Crystal record: CoCuTe4 (P21/c)

The starting structure is that of NiS2 (Pbca), with Ni replaced by equal parts of Co and Cu and S replaced by Te in one ordered arrangement.

How was it computed?
PBEsol: plane-wave DFT (GPAW), gave the structure
MACE-MPA-0: machine-learned potential, relaxed for itself

Computing times, on virtual CPUs of a shared server
Method | k-points | One run
PBEsol (GPAW) | 5×5×5 | 86 s on 8 CPUs
MACE-MPA-0 | n/a | under 1 s on 1 CPU
One run is the wall time to compute the 12-atom cell from scratch, at fixed geometry with those k-points, plus any analysis of its bands, orbitals and charges, which differs between methods.

The density of states is a broadened average over interpolated bands, and can be 20% or more from the value at the Fermi level itself. The properties listed below are for a state with no moment on Co.

Where are the atoms?
data_CoCuTe4
_symmetry_space_group_name_H-M 'P21/c'
_symmetry_Int_Tables_number 14
_cell_length_a 6.408
_cell_length_b 6.324
_cell_length_c 6.319
_cell_angle_alpha 90
_cell_angle_beta 91.72
_cell_angle_gamma 90
loop_
_atom_site_label
_atom_site_fract_x
_atom_site_fract_y
_atom_site_fract_z
Co1 0 0 0.5
Cu1 0.5 0 0
Te1 0.1192 0.8586 0.144
Te2 0.3584 0.3768 0.1229

What is known of its stability?
At 0 K, MACE-MPA-0 finds no imaginary vibration at the zone centre.

What does the calculation predict?
Property | Method and value
Formation energy (eV/atom) | PBEsol gives −0.169, MACE-MPA-0 gives −0.134
Volume per atom (Å³) | PBEsol gives 21.33, MACE-MPA-0 gives 22.53
Bulk modulus (GPa) | MACE-MPA-0 gives 64
Density of states within 0.4 eV of E_F (states/eV per atom) | PBEsol gives 0.42

It has no band gap in PBEsol, and the states at the Fermi level are mainly Co d and Te p.